Relaxed structures: MnAl

In MnAl, a fraction x of the Al atoms was replaced by In. Every composition used one cell of 8 atoms with 4 of these sites, and the atoms and the lattice relaxed.

Mn4Al3In (I4/mmm), spin-polarized, relaxed in PBEsol:
{"group": "I4/mmm", "cell": {"a": 5.533, "c": 7.148}, "sites": [["Al", "2b", 0, 0, 0.5], ["Al", "4c", 0, 0.5, 0], ["In", "2a", 0, 0, 0], ["Mn", "8f", 0.25, 0.25, 0.25]]}

Mn2AlIn (P4/mmm), spin-polarized, relaxed in r2SCAN+rVV10:
{"group": "P4/mmm", "cell": {"a": 4.048, "c": 3.887}, "sites": [["Al", "1b", 0, 0, 0.5], ["In", "1d", 0.5, 0.5, 0.5], ["Mn", "2f", 0, 0.5, 0]]}

Mn4AlIn3 (I4/mmm), spin-polarized, relaxed in PBEsol:
{"group": "I4/mmm", "cell": {"a": 5.701, "c": 7.599}, "sites": [["Al", "2b", 0, 0, 0.5], ["In", "2a", 0, 0, 0], ["In", "4c", 0, 0.5, 0], ["Mn", "8f", 0.25, 0.25, 0.25]]}

MnIn (P4/mmm), spin-polarized, relaxed in r2SCAN+rVV10:
{"group": "P4/mmm", "cell": {"a": 2.998, "c": 4.033}, "sites": [["In", "1d", 0.5, 0.5, 0.5], ["Mn", "1a", 0, 0, 0]]}

MnIn (P4/mmm), spin-polarized, relaxed in HSE06:
{"group": "P4/mmm", "cell": {"a": 3.09, "c": 4.276}, "sites": [["In", "1d", 0.5, 0.5, 0.5], ["Mn", "1a", 0, 0, 0]]}
